Relaxed structures: Y8CoAg2

A uniaxial stress strained Y8CoAg2 along [001]. Positive strain is tensile. Indices refer to the conventional cell of the ordered crystal (C2/m). The atoms and the rest of the lattice relaxed, so that the only stress is the imposed one.

Y8CoAg2 (C2/m), relaxed in PBEsol (VASP):
{"group": "C2/m", "cell": {"a": 17.083, "b": 5.148, "c": 6.685, "beta": 107.41}, "sites": [["Ag", "4i", 0.1843, 0.5, 0.7182], ["Co", "2a", 0, 0, 0], ["Y", "4i", 0.0267, 0.5, 0.7913], ["Y", "4i", 0.0891, 0, 0.4285], ["Y", "4i", 0.1567, 0, 0.9675], ["Y", "4i", 0.2009, 0.5, 0.3071]]}

Y8CoAg2 (C2/m), -0.75% uniaxial strain along [001], relaxed in r2SCAN (VASP):
{"group": "C2/m", "cell": {"a": 17.489, "b": 5.252, "c": 6.728, "beta": 107.62}, "sites": [["Ag", "4i", 0.1839, 0.5, 0.7221], ["Co", "2a", 0, 0, 0], ["Y", "4i", 0.0285, 0.5, 0.7944], ["Y", "4i", 0.0886, 0, 0.4266], ["Y", "4i", 0.1582, 0, 0.9693], ["Y", "4i", 0.201, 0.5, 0.3116]]}

Y8CoAg2 (C2/m), -0.75% uniaxial strain along [001], relaxed in PBEsol (VASP):
{"group": "C2/m", "cell": {"a": 17.125, "b": 5.155, "c": 6.635, "beta": 107.11}, "sites": [["Ag", "4i", 0.1846, 0.5, 0.7212], ["Co", "2a", 0, 0, 0], ["Y", "4i", 0.0268, 0.5, 0.7906], ["Y", "4i", 0.0889, 0, 0.4288], ["Y", "4i", 0.1563, 0, 0.9677], ["Y", "4i", 0.2012, 0.5, 0.3075]]}

Y8CoAg2 (C2/m), +0.75% uniaxial strain along [001], relaxed in r2SCAN (VASP):
{"group": "C2/m", "cell": {"a": 17.404, "b": 5.24, "c": 6.829, "beta": 108.19}, "sites": [["Ag", "4i", 0.1834, 0.5, 0.7158], ["Co", "2a", 0, 0, 0], ["Y", "4i", 0.0284, 0.5, 0.7959], ["Y", "4i", 0.0891, 0, 0.426], ["Y", "4i", 0.1589, 0, 0.9688], ["Y", "4i", 0.2004, 0.5, 0.3102]]}

Y8CoAg2 (C2/m), +0.75% uniaxial strain along [001], relaxed in PBEsol (VASP):
{"group": "C2/m", "cell": {"a": 17.044, "b": 5.141, "c": 6.735, "beta": 107.69}, "sites": [["Ag", "4i", 0.184, 0.5, 0.7154], ["Co", "2a", 0, 0, 0], ["Y", "4i", 0.0267, 0.5, 0.7921], ["Y", "4i", 0.0892, 0, 0.4283], ["Y", "4i", 0.1571, 0, 0.9674], ["Y", "4i", 0.2007, 0.5, 0.3068]]}

Y8CoAg2 (C2/m), +1.5% uniaxial strain along [001], relaxed in r2SCAN (VASP):
{"group": "C2/m", "cell": {"a": 17.362, "b": 5.233, "c": 6.88, "beta": 108.45}, "sites": [["Ag", "4i", 0.1831, 0.5, 0.7128], ["Co", "2a", 0, 0, 0], ["Y", "4i", 0.0284, 0.5, 0.7967], ["Y", "4i", 0.0893, 0, 0.4255], ["Y", "4i", 0.1592, 0, 0.9686], ["Y", "4i", 0.2001, 0.5, 0.3096]]}

Y8CoAg2 (C2/m), +1.5% uniaxial strain along [001], relaxed in PBEsol (VASP):
{"group": "C2/m", "cell": {"a": 17.006, "b": 5.135, "c": 6.785, "beta": 108.0}, "sites": [["Ag", "4i", 0.1837, 0.5, 0.7125], ["Co", "2a", 0, 0, 0], ["Y", "4i", 0.0267, 0.5, 0.7931], ["Y", "4i", 0.0894, 0, 0.4279], ["Y", "4i", 0.1575, 0, 0.9671], ["Y", "4i", 0.2004, 0.5, 0.3063]]}

Y8CoAg2 (C2/m), +1.5% uniaxial strain along [001], other dimensions held, relaxed in r2SCAN (VASP):
{"group": "C2/m", "cell": {"a": 17.474, "b": 5.245, "c": 6.88, "beta": 108.17}, "sites": [["Ag", "4i", 0.1836, 0.5, 0.7154], ["Co", "2a", 0, 0, 0], ["Y", "4i", 0.0289, 0.5, 0.797], ["Y", "4i", 0.0889, 0, 0.4253], ["Y", "4i", 0.1592, 0, 0.9689], ["Y", "4i", 0.2005, 0.5, 0.3113]]}

Y8CoAg2 (C2/m), +1.5% uniaxial strain along [001], other dimensions held, relaxed in PBEsol (VASP):
{"group": "C2/m", "cell": {"a": 17.106, "b": 5.148, "c": 6.785, "beta": 107.65}, "sites": [["Ag", "4i", 0.1842, 0.5, 0.7151], ["Co", "2a", 0, 0, 0], ["Y", "4i", 0.0271, 0.5, 0.7931], ["Y", "4i", 0.0891, 0, 0.4278], ["Y", "4i", 0.1573, 0, 0.9676], ["Y", "4i", 0.2008, 0.5, 0.308]]}
